Relaxed structures: TiTaAl4

In TiTaAl4, one Al atom in 16 (site 2 of 4) was replaced by Si, Ge or Sn. All runs used one cell of 24 atoms, in which the atoms and the lattice relaxed.

TiTaAl4 (Imma), relaxed in PBE (VASP):
{"group": "Imma", "cell": {"a": 3.962, "b": 3.967, "c": 24.546}, "sites": [["Al", "4e", 0, 0.25, 0.1229], ["Al", "4e", 0, 0.25, 0.6236], ["Al", "4e", 0, 0.25, 0.788], ["Al", "4e", 0, 0.25, 0.9618], ["Ta", "4e", 0, 0.25, 0.2988], ["Ti", "4e", 0, 0.25, 0.4532]]}

Si substituting for Al (site 2 of 4) in TiTaAl4 (Imma), 1 in 16, relaxed in PBE (VASP):
24
Lattice="-3.9391 3.9675 0 -3.9394 -3.9678 0 1.9697 1.9839 12.2613" pbc="T T T"
Al -5.909 0.992 0.928
Al -1.97 0.992 0.928
Ti -3.939 -0.992 1.138
Ti -3.939 2.976 1.142
Al -3.942 -2.974 3.024
Al -5.914 -0.99 3.008
Al -1.964 -0.994 3.008
Al -3.936 0.99 3.024
Ta -3.939 -0.992 4.914
Ta -3.939 2.976 4.946
Al -5.909 0.992 5.214
Al -1.97 0.992 5.214
Al -3.939 0.908 7.048
Al 0 1.075 7.048
Ta -1.868 -0.992 7.386
Ta -2.071 2.976 7.386
Al -1.97 0.992 9.235
Al 0 2.976 9.249
Al -1.969 4.959 9.236
Si -3.939 2.976 9.272
Ti -1.911 -0.99 11.063
Ti -2.028 2.974 11.063
Al -3.94 0.955 11.331
Al 0.001 1.029 11.331

Ge substituting for Al (site 2 of 4) in TiTaAl4 (Imma), 1 in 16, relaxed in PBE (VASP):
24
Lattice="-3.9541 3.968 0 -3.9541 -3.9681 0 1.9771 1.9841 12.302" pbc="T T T"
Al -5.931 0.992 0.933
Al -1.977 0.992 0.949
Ti -3.954 -0.992 1.149
Ti -3.954 2.976 1.153
Al -3.955 -2.977 3.034
Al -5.935 -0.99 3.018
Al -1.973 -0.994 3.018
Al -3.953 0.992 3.034
Ta -3.954 -0.992 4.922
Ta -3.954 2.976 4.953
Al -5.931 0.992 5.22
Al -1.977 0.992 5.22
Al -3.954 0.94 7.046
Al 0 1.044 7.046
Ta -1.936 -0.992 7.388
Ta -2.018 2.976 7.388
Al -1.977 0.992 9.264
Ge -3.954 2.976 9.315
Al 0 2.976 9.283
Al -1.977 4.96 9.264
Ti -1.953 -0.991 11.12
Ti -2.001 2.975 11.12
Al -3.955 0.953 11.394
Al 0.001 1.031 11.394

Sn substituting for Al (site 2 of 4) in TiTaAl4 (Imma), 1 in 16, relaxed in PBE (VASP):
24
Lattice="-4.0122 3.9709 0 -4.0119 -3.9706 0 2.0059 1.9853 12.3618" pbc="T T T"
Al -6.018 0.993 0.954
Al -2.006 0.993 0.99
Ti -4.012 -0.993 1.173
Ti -4.012 2.978 1.171
Al -6.018 -0.991 3.037
Al -2.006 -0.994 3.037
Al -4.011 -2.981 3.053
Al -4.013 0.996 3.053
Ta -4.012 -0.993 4.947
Ta -4.012 2.978 4.949
Al -6.018 0.993 5.223
Al -2.006 0.993 5.222
Al -4.013 1.018 7.035
Al 0.001 0.968 7.035
Ta -2.092 -0.991 7.367
Ta -1.92 2.976 7.367
Al -2.006 0.993 9.299
Sn -4.012 2.978 9.348
Al 0 2.978 9.327
Al -2.006 4.963 9.297
Ti -2.066 -0.993 11.232
Ti -1.946 2.979 11.232
Al -4.011 0.966 11.495
Al -0.001 1.019 11.495
